Relaxed structures: MoN

In MoN, one N atom in 16 was replaced by C, O or S. All runs used one cell of 32 atoms, in which the atoms and the lattice relaxed.

C substituting for N in MoN (P63/mmc), 1 in 16, relaxed in PBE (VASP):
{"group": "P3m1", "cell": {"a": 5.728, "c": 11.402}, "sites": [["C", "1a", 0, 0, 0.3711], ["Mo", "1b", "1/3", "2/3", 0.0007], ["Mo", "1b", "1/3", "2/3", 0.2507], ["Mo", "1b", "1/3", "2/3", 0.5005], ["Mo", "1b", "1/3", "2/3", 0.75], ["Mo", "3d", 0.3278, 0.1639, 0.4985], ["Mo", "3d", 0.333, 0.1665, 0.2502], ["Mo", "3d", 0.3335, 0.1668, 0.9999], ["Mo", "3d", 0.3336, 0.1668, 0.7499], ["N", "1a", 0, 0, 0.1293], ["N", "1c", "2/3", "1/3", 0.6318], ["N", "1c", "2/3", "1/3", 0.8713], ["N", "3d", 0.0023, 0.5011, 0.1291], ["N", "3d", 0.1666, 0.3333, 0.8703], ["N", "3d", 0.1667, 0.3334, 0.6292], ["N", "3d", 0.5004, 0.0008, 0.3711]]}

O substituting for N in MoN (P63/mmc), 1 in 16, relaxed in PBE (VASP):
{"group": "P3m1", "cell": {"a": 5.724, "c": 11.441}, "sites": [["Mo", "1b", "1/3", "2/3", 0.2491], ["Mo", "1b", "1/3", "2/3", 0.4995], ["Mo", "1b", "1/3", "2/3", 0.7498], ["Mo", "1b", "1/3", "2/3", 0.9981], ["Mo", "3d", 0.3325, 0.1663, 0.7511], ["Mo", "3d", 0.3326, 0.1663, 0.0006], ["Mo", "3d", 0.3394, 0.1697, 0.248], ["Mo", "3d", 0.3439, 0.1719, 0.5042], ["N", "1a", 0, 0, 0.1308], ["N", "1c", "2/3", "1/3", 0.6279], ["N", "1c", "2/3", "1/3", 0.8708], ["N", "3d", 0.1664, 0.3329, 0.6291], ["N", "3d", 0.1667, 0.3335, 0.8708], ["N", "3d", 0.5007, 0.0013, 0.37], ["N", "3d", 0.5008, 0.0015, 0.1271], ["O", "1a", 0, 0, 0.3711]]}

S substituting for N in MoN (P63/mmc), 1 in 16, relaxed in PBE (VASP):
{"group": "P3m1", "cell": {"a": 5.779, "c": 11.501}, "sites": [["Mo", "1b", "1/3", "2/3", 0.2492], ["Mo", "1b", "1/3", "2/3", 0.5013], ["Mo", "1b", "1/3", "2/3", 0.751], ["Mo", "1b", "1/3", "2/3", 0.9986], ["Mo", "3d", 0.332, 0.166, 0.7525], ["Mo", "3d", 0.3336, 0.1668, 0.9996], ["Mo", "3d", 0.345, 0.1725, 0.2435], ["Mo", "3d", 0.3573, 0.1786, 0.5064], ["N", "1a", 0, 0, 0.1261], ["N", "1c", "2/3", "1/3", 0.6396], ["N", "1c", "2/3", "1/3", 0.8723], ["N", "3d", 0.0045, 0.5023, 0.1235], ["N", "3d", 0.1663, 0.3327, 0.87], ["N", "3d", 0.1677, 0.3354, 0.6305], ["N", "3d", 0.502, 0.004, 0.3678], ["S", "1a", 0, 0, 0.3805]]}
